Cr2Se2Te (R3m)

This crystal was derived from V2Se2Te (R3m; itself made from Sb2Se2Te by substitution) by replacing V by Cr.

VASP relaxed the cell in rev-vdW-DF2, with PBE PAW potentials (Cr_pv, Se, Te), a 500 eV cutoff, Gaussian smearing of 0.1 eV.

Computing times, on virtual CPUs of a shared server
Method | k-points | One run
rev-vdW-DF2 (VASP) | 12×12×12 | 2.7 min on 12 CPUs
One run is the wall time to compute the 5-atom cell from scratch, at fixed geometry with those k-points, plus any analysis of its bands, orbitals and charges, which differs between methods.

The spins were started parallel, and another order may lie lower.

Trigonal, R3m (No. 160, hexagonal axes), with a = 3.679 Å, c = 27.213 Å
Cr 3a (0, 0, 0.6115), 3a (0, 0, 0.3957)
Se 3a (0, 0, 0.0039), 3a (0, 0, 0.2308)
Te 3a (0, 0, 0.7871)

Formation energy (eV/atom): rev-vdW-DF2 gives −0.293
Spin moment per atom (μB): rev-vdW-DF2 gives 1.20
Volume per atom (Å³): rev-vdW-DF2 gives 21.27

It has no band gap in rev-vdW-DF2.